Relaxed structures: Mn6IrPt

The amount of Cu in strained Mn6IrPt was varied, by putting it in place of one Mn atom (site 2 of 2) in cells of 24, 16 and 8 atoms. In each cell the atoms and the lattice normal to the strained plane relaxed.

Mn6IrPt (P-6m2), under +1% of biaxial strain in the (0001) plane, relaxed in PBE:
{"group": "P-6m2", "cell": {"a": 5.25, "c": 4.017}, "sites": [["Ir", "1f", "2/3", "1/3", 0.5], ["Mn", "3j", 0.3048, 0.1524, 0], ["Mn", "3k", 0.1512, 0.3024, 0.5], ["Pt", "1c", "1/3", "2/3", 0]]}

Cu substituting for Mn (site 2 of 2) in Mn6IrPt (P-6m2), under +1% of biaxial strain in the (0001) plane, 8.33% Cu, spin-polarized, relaxed in PBE (doubtful):
16
Lattice="2.6249 -4.5465 0 2.6249 4.5465 0 0 0 8.4578" pbc="T T T"
Mn 2.652 -2.997 0
Mn 1.355 -0.752 0
Cu 3.99 -0.727 0
Pt 2.66 1.536 0
Ir 2.608 -1.525 2.149
Mn 1.251 0.722 2.157
Mn 3.95 0.747 2.179
Mn 2.622 3.047 2.179
Mn 2.603 -3.054 4.229
Mn 1.282 -0.765 4.229
Mn 3.979 -0.734 4.229
Pt 2.616 1.511 4.229
Ir 2.608 -1.525 6.308
Mn 1.251 0.722 6.3
Mn 3.95 0.747 6.279
Mn 2.622 3.047 6.279
